Relaxed structures: Pb3ZrTi2O9

In Pb3ZrTi2O9, every Zr atom was replaced by Sn or Hf. Each began in the structure of Pb3ZrTi2O9, and the atoms and the lattice relaxed within its symmetry.

Pb3ZrTi2O9 (P4mm), relaxed in HSE06 (our DFT code):
{"group": "P4mm", "cell": {"a": 3.9, "c": 13.596}, "sites": [["O", "1b", 0.5, 0.5, 0.3414], ["O", "1b", 0.5, 0.5, 0.6611], ["O", "1b", 0.5, 0.5, 0.9829], ["O", "2c", 0, 0.5, 0.1526], ["O", "2c", 0, 0.5, 0.5049], ["O", "2c", 0, 0.5, 0.8257], ["Pb", "1a", 0, 0, 0.0381], ["Pb", "1a", 0, 0, 0.395], ["Pb", "1a", 0, 0, 0.7138], ["Ti", "1b", 0.5, 0.5, 0.5345], ["Ti", "1b", 0.5, 0.5, 0.8565], ["Zr", "1b", 0.5, 0.5, 0.2005]]}

Pb3ZrTi2O9 (P4mm), relaxed in r2SCAN (our DFT code):
{"group": "P4mm", "cell": {"a": 3.948, "c": 12.957}, "sites": [["O", "1b", 0.5, 0.5, 0.3476], ["O", "1b", 0.5, 0.5, 0.6666], ["O", "1b", 0.5, 0.5, 0.9887], ["O", "2c", 0, 0.5, 0.1531], ["O", "2c", 0, 0.5, 0.5063], ["O", "2c", 0, 0.5, 0.8276], ["Pb", "1a", 0, 0, 0.0316], ["Pb", "1a", 0, 0, 0.3907], ["Pb", "1a", 0, 0, 0.7091], ["Ti", "1b", 0.5, 0.5, 0.531], ["Ti", "1b", 0.5, 0.5, 0.8538], ["Zr", "1b", 0.5, 0.5, 0.1971]]}

Pb3ZrTi2O9 (P4mm), relaxed in r2SCAN+rVV10 (our DFT code) (doubtful: it relaxed to a cell whose proportions differ from the given one's by over 8%):
{"group": "P4mm", "cell": {"a": 3.955, "c": 12.631}, "sites": [["O", "1b", 0.5, 0.5, 0.3504], ["O", "1b", 0.5, 0.5, 0.6695], ["O", "1b", 0.5, 0.5, 0.9919], ["O", "2c", 0, 0.5, 0.1534], ["O", "2c", 0, 0.5, 0.5073], ["O", "2c", 0, 0.5, 0.829], ["Pb", "1a", 0, 0, 0.0278], ["Pb", "1a", 0, 0, 0.3879], ["Pb", "1a", 0, 0, 0.7065], ["Ti", "1b", 0.5, 0.5, 0.5293], ["Ti", "1b", 0.5, 0.5, 0.8526], ["Zr", "1b", 0.5, 0.5, 0.1947]]}

Pb3ZrTi2O9 (P4mm), relaxed in mBEEF (VASP):
{"group": "P4mm", "cell": {"a": 3.874, "c": 14.374}, "sites": [["O", "1b", 0.5, 0.5, 0.3331], ["O", "1b", 0.5, 0.5, 0.6571], ["O", "1b", 0.5, 0.5, 0.9786], ["O", "2c", 0, 0.5, 0.1514], ["O", "2c", 0, 0.5, 0.5044], ["O", "2c", 0, 0.5, 0.8255], ["Pb", "1a", 0, 0, 0.0433], ["Pb", "1a", 0, 0, 0.3987], ["Pb", "1a", 0, 0, 0.719], ["Ti", "1b", 0.5, 0.5, 0.5376], ["Ti", "1b", 0.5, 0.5, 0.8591], ["Zr", "1b", 0.5, 0.5, 0.2011]]}

Pb3ZrTi2O9 (P4mm), relaxed in HISS (our DFT code):
{"group": "P4mm", "cell": {"a": 3.92, "c": 12.975}, "sites": [["O", "1b", 0.5, 0.5, 0.3472], ["O", "1b", 0.5, 0.5, 0.6646], ["O", "1b", 0.5, 0.5, 0.9866], ["O", "2c", 0, 0.5, 0.1533], ["O", "2c", 0, 0.5, 0.5056], ["O", "2c", 0, 0.5, 0.8267], ["Pb", "1a", 0, 0, 0.0337], ["Pb", "1a", 0, 0, 0.3925], ["Pb", "1a", 0, 0, 0.7104], ["Ti", "1b", 0.5, 0.5, 0.5315], ["Ti", "1b", 0.5, 0.5, 0.8542], ["Zr", "1b", 0.5, 0.5, 0.1984]]}

Pb3SnTi2O9 (P4mm), relaxed in HSE06 (our DFT code) (doubtful: two programs disagree under PBEsol):
{"group": "P4mm", "cell": {"a": 3.832, "c": 14.167}, "sites": [["O", "1b", 0.5, 0.5, 0.3369], ["O", "1b", 0.5, 0.5, 0.6601], ["O", "1b", 0.5, 0.5, 0.9813], ["O", "2c", 0, 0.5, 0.1509], ["O", "2c", 0, 0.5, 0.5049], ["O", "2c", 0, 0.5, 0.8261], ["Pb", "1a", 0, 0, 0.0385], ["Pb", "1a", 0, 0, 0.3947], ["Pb", "1a", 0, 0, 0.7159], ["Sn", "1b", 0.5, 0.5, 0.2012], ["Ti", "1b", 0.5, 0.5, 0.5383], ["Ti", "1b", 0.5, 0.5, 0.8596]]}

Pb3SnTi2O9 (P4mm), relaxed in r2SCAN (our DFT code) (doubtful: two programs disagree under PBEsol):
{"group": "P4mm", "cell": {"a": 3.878, "c": 13.475}, "sites": [["O", "1b", 0.5, 0.5, 0.3429], ["O", "1b", 0.5, 0.5, 0.6653], ["O", "1b", 0.5, 0.5, 0.9871], ["O", "2c", 0, 0.5, 0.1515], ["O", "2c", 0, 0.5, 0.506], ["O", "2c", 0, 0.5, 0.8274], ["Pb", "1a", 0, 0, 0.0329], ["Pb", "1a", 0, 0, 0.3902], ["Pb", "1a", 0, 0, 0.7109], ["Sn", "1b", 0.5, 0.5, 0.1986], ["Ti", "1b", 0.5, 0.5, 0.5353], ["Ti", "1b", 0.5, 0.5, 0.8573]]}

Pb3SnTi2O9 (P4mm), relaxed in mBEEF (VASP):
{"group": "P4mm", "cell": {"a": 3.831, "c": 14.551}, "sites": [["O", "1b", 0.5, 0.5, 0.3352], ["O", "1b", 0.5, 0.5, 0.6575], ["O", "1b", 0.5, 0.5, 0.9787], ["O", "2c", 0, 0.5, 0.1508], ["O", "2c", 0, 0.5, 0.5046], ["O", "2c", 0, 0.5, 0.8257], ["Pb", "1a", 0, 0, 0.0409], ["Pb", "1a", 0, 0, 0.3968], ["Pb", "1a", 0, 0, 0.7179], ["Sn", "1b", 0.5, 0.5, 0.2023], ["Ti", "1b", 0.5, 0.5, 0.5388], ["Ti", "1b", 0.5, 0.5, 0.8599]]}

Pb3SnTi2O9 (P4mm), relaxed in HISS (our DFT code):
{"group": "P4mm", "cell": {"a": 3.832, "c": 13.724}, "sites": [["O", "1b", 0.5, 0.5, 0.3399], ["O", "1b", 0.5, 0.5, 0.6618], ["O", "1b", 0.5, 0.5, 0.9837], ["O", "2c", 0, 0.5, 0.1524], ["O", "2c", 0, 0.5, 0.5047], ["O", "2c", 0, 0.5, 0.8263], ["Pb", "1a", 0, 0, 0.0368], ["Pb", "1a", 0, 0, 0.3925], ["Pb", "1a", 0, 0, 0.7133], ["Sn", "1b", 0.5, 0.5, 0.2005], ["Ti", "1b", 0.5, 0.5, 0.5364], ["Ti", "1b", 0.5, 0.5, 0.8584]]}

Pb3HfTi2O9 (P4mm), relaxed in HSE06 (our DFT code) (doubtful: two programs disagree under PBEsol):
{"group": "P4mm", "cell": {"a": 3.909, "c": 13.346}, "sites": [["Hf", "1b", 0.5, 0.5, 0.1989], ["O", "1b", 0.5, 0.5, 0.3427], ["O", "1b", 0.5, 0.5, 0.6626], ["O", "1b", 0.5, 0.5, 0.9853], ["O", "2c", 0, 0.5, 0.1537], ["O", "2c", 0, 0.5, 0.5051], ["O", "2c", 0, 0.5, 0.8267], ["Pb", "1a", 0, 0, 0.0362], ["Pb", "1a", 0, 0, 0.3927], ["Pb", "1a", 0, 0, 0.7119], ["Ti", "1b", 0.5, 0.5, 0.533], ["Ti", "1b", 0.5, 0.5, 0.856]]}

Pb3HfTi2O9 (P4mm), relaxed in PBEsol (our DFT code) (doubtful: two programs disagree under PBEsol):
{"group": "P4mm", "cell": {"a": 3.95, "c": 12.523}, "sites": [["Hf", "1b", 0.5, 0.5, 0.1927], ["O", "1b", 0.5, 0.5, 0.349], ["O", "1b", 0.5, 0.5, 0.6703], ["O", "1b", 0.5, 0.5, 0.994], ["O", "2c", 0, 0.5, 0.1548], ["O", "2c", 0, 0.5, 0.5074], ["O", "2c", 0, 0.5, 0.8302], ["Pb", "1a", 0, 0, 0.0274], ["Pb", "1a", 0, 0, 0.3856], ["Pb", "1a", 0, 0, 0.7053], ["Ti", "1b", 0.5, 0.5, 0.5282], ["Ti", "1b", 0.5, 0.5, 0.8528]]}

Pb3HfTi2O9 (P4mm), relaxed in r2SCAN (our DFT code) (doubtful: two programs disagree under PBEsol):
{"group": "P4mm", "cell": {"a": 3.954, "c": 12.759}, "sites": [["Hf", "1b", 0.5, 0.5, 0.1946], ["O", "1b", 0.5, 0.5, 0.3469], ["O", "1b", 0.5, 0.5, 0.6679], ["O", "1b", 0.5, 0.5, 0.9916], ["O", "2c", 0, 0.5, 0.1549], ["O", "2c", 0, 0.5, 0.5062], ["O", "2c", 0, 0.5, 0.829], ["Pb", "1a", 0, 0, 0.0306], ["Pb", "1a", 0, 0, 0.3876], ["Pb", "1a", 0, 0, 0.7075], ["Ti", "1b", 0.5, 0.5, 0.5294], ["Ti", "1b", 0.5, 0.5, 0.8539]]}

Pb3HfTi2O9 (P4mm), relaxed in r2SCAN+rVV10 (our DFT code) (doubtful: it relaxed to a cell whose proportions differ from the given one's by over 8%):
{"group": "P4mm", "cell": {"a": 3.958, "c": 12.485}, "sites": [["Hf", "1b", 0.5, 0.5, 0.1925], ["O", "1b", 0.5, 0.5, 0.3492], ["O", "1b", 0.5, 0.5, 0.6704], ["O", "1b", 0.5, 0.5, 0.9945], ["O", "2c", 0, 0.5, 0.1555], ["O", "2c", 0, 0.5, 0.507], ["O", "2c", 0, 0.5, 0.8304], ["Pb", "1a", 0, 0, 0.0275], ["Pb", "1a", 0, 0, 0.3849], ["Pb", "1a", 0, 0, 0.7051], ["Ti", "1b", 0.5, 0.5, 0.5278], ["Ti", "1b", 0.5, 0.5, 0.8528]]}

Pb3HfTi2O9 (P4mm), relaxed in mBEEF (VASP) (doubtful: it relaxed to a cell whose proportions differ from the given one's by over 8%):
{"group": "P4mm", "cell": {"a": 3.856, "c": 14.386}, "sites": [["Hf", "1b", 0.5, 0.5, 0.199], ["O", "1b", 0.5, 0.5, 0.3296], ["O", "1b", 0.5, 0.5, 0.6569], ["O", "1b", 0.5, 0.5, 0.9812], ["O", "2c", 0, 0.5, 0.1526], ["O", "2c", 0, 0.5, 0.5031], ["O", "2c", 0, 0.5, 0.8272], ["Pb", "1a", 0, 0, 0.0437], ["Pb", "1a", 0, 0, 0.3959], ["Pb", "1a", 0, 0, 0.7193], ["Ti", "1b", 0.5, 0.5, 0.5371], ["Ti", "1b", 0.5, 0.5, 0.8616]]}

Pb3HfTi2O9 (P4mm), relaxed in HISS (our DFT code):
{"group": "P4mm", "cell": {"a": 3.927, "c": 12.793}, "sites": [["Hf", "1b", 0.5, 0.5, 0.1964], ["O", "1b", 0.5, 0.5, 0.3474], ["O", "1b", 0.5, 0.5, 0.6659], ["O", "1b", 0.5, 0.5, 0.9889], ["O", "2c", 0, 0.5, 0.1543], ["O", "2c", 0, 0.5, 0.5058], ["O", "2c", 0, 0.5, 0.8279], ["Pb", "1a", 0, 0, 0.0323], ["Pb", "1a", 0, 0, 0.3904], ["Pb", "1a", 0, 0, 0.709], ["Ti", "1b", 0.5, 0.5, 0.5302], ["Ti", "1b", 0.5, 0.5, 0.854]]}
